Ni8In2As (P4/mmm)

The starting structure is that of Pt8In2As (P4/mmm), with Pt replaced by Ni.

VASP relaxed the atoms and the lattice in PBE, with PBE PAW potentials (Ni_pv, As, In_d), a 520 eV cutoff, Gaussian smearing of 0.1 eV and 7×7×3 k-points along the computed cell's own vectors. The spins are collinear and spin–orbit coupling is left out, so no moment has an orbital part. An atom's moment is the part within a sphere round it, so the atoms' moments needn't add up to the cell's.

Computing times, on virtual CPUs of a shared Intel Xeon server
Method | k-points | Work | Runs | Total CPU time
PBE (VASP) | 7×7×3 | 1 cell of 11 atoms, relaxed | 6 | 5.1 h
A total includes any relaxation, mostly from another method's geometry, and further runs for band edges, spin states, other properties or references, whose cells and meshes can differ.

The PBE formation energy is against the pure elements, each relaxed by the same method, and has no fitted corrections. In a test on known compounds, such values lay typically 0.05 eV per atom from measured enthalpies, and over 0.18 in one case of ten. It doesn't show whether the crystal is stable against other compounds.

The crystal is tetragonal (P4/mmm). Its 11-atom cell in extended XYZ format, in Å:
11
Lattice="3.7527 0 0 0 3.7527 0 0 0 10.2187" pbc="T T T"
Ni 1.876 0 0
Ni 0 1.876 0
Ni 1.876 0 6.492
Ni 0 1.876 6.492
Ni 1.876 0 3.727
Ni 0 1.876 3.727
Ni 0 0 8.411
Ni 0 0 1.808
As 0 0 5.109
In 1.876 1.876 8.356
In 1.876 1.876 1.862

Spin moments in μB, in the same order of atoms:
PBE: 0.00 0.00 0.00 0.00 0.00 0.00 0.00 0.00 0.00 0.00 0.00

Property | Method and value
Net spin moment of the 11-atom cell | PBE gives 0.01 μB
Formation energy | PBE gives −0.124 eV/atom
Volume | PBE gives 13.08 Å³ per atom

In PBE the state given has no atom with a moment of 0.1 μB or more, and no gap or one of under 0.1 eV. Its spins started with sizes of 1.5 μB on Ni. The crystal was first relaxed from a start with parallel spins, and two other patterns of signs were then tried at that geometry. Both ended with much the same moments as the first. An order that wasn't tried may lie lower. The relaxation kept the symmetry of the atoms and their starting spins. Any distortions of under 0.02 Å were then averaged out.